Crystal record: MgGd2Co6Ni3 (R3m)

The starting structure is that of MgCe2Co9 (R3m), with Ce replaced by Gd, and the Co on one of its sites replaced by Ni.

VASP relaxed the atoms and the lattice in PBE+U, with PBE PAW potentials (Mg, Co, Ni_pv, Gd), a 520 eV cutoff, Gaussian smearing of 0.1 eV, U = 6 eV on Gd f and 6×6×6 k-points along the computed cell's own vectors. The spins are collinear and spin–orbit coupling is left out, so no moment has an orbital part. An atom's moment is the part within a sphere round it, so the atoms' moments needn't add up to the cell's. In a test, such moments on V to Ni lay typically 0.2 to 0.4 μB from measured ordered moments. In a test, a search of spin orders like the one below ended with antiparallel spins for three in four known antiferromagnets, and with parallel ones for seven in eight ferromagnets.

Computing times, on virtual CPUs of a shared server
Method | k-points | Work | Runs | Total CPU time
PBE+U (VASP) | 6×6×6 | 1 cell of 12 atoms, relaxed | 6 | 45 h
A total includes any relaxation, mostly from another method's geometry, and further runs for band edges, spin states, other properties or references, whose cells and meshes can differ.

The PBE+U formation energy is against the pure elements, each relaxed by the same method, and has no fitted corrections. In a test on known compounds, such values lay typically 0.05 eV per atom from measured enthalpies, and over 0.18 in one case of ten. It doesn't show whether the crystal is stable against other compounds.

The crystal is trigonal (R3m). Its 12-atom cell in extended XYZ format, in Å:
12
Lattice="2.4868 4.3073 0 -2.4868 4.3073 0 0 -2.8716 7.9484" pbc="T T T"
Mg 0 5.743 4.619
Co 0 2.872 0.053
Co 0 5.743 0.032
Co 1.259 2.145 1.962
Co -1.259 2.145 1.962
Co 0 4.326 1.962
Co 0 2.872 3.945
Ni -1.237 3.586 5.966
Ni 1.237 3.586 5.966
Ni 0 1.443 5.966
Gd 0 5.743 7.841
Gd 0 0 3.44

Spin moments in μB, in the same order of atoms:
PBE+U: 0.01 −1.51 −1.55 −1.45 −1.45 −1.45 −1.41 −0.39 −0.39 −0.39 7.01 7.06

Net spin moment of the 12-atom cell: PBE+U gives 5.36 μB
Formation energy: PBE+U gives −0.171 eV/atom
Volume: PBE+U gives 14.19 Å³ per atom

In PBE+U the state given has antiparallel spins that don't cancel, and no gap or one of under 0.1 eV. Its spins started with sizes of 2.5 μB on Co, 1.5 μB on Ni and 7 μB on Gd. The crystal was first relaxed from a start with the spin of Gd opposed to those of the 3d metals, and one other pattern of signs was then tried at that geometry. The first state is the one given. The other had parallel spins, with a net moment of 22.94 μB for this cell, and lay 31 meV per atom of Co, Gd or Ni above it. An order that wasn't tried may lie lower. The relaxation kept the symmetry of the atoms and their starting spins. Any distortions of under 0.02 Å were then averaged out.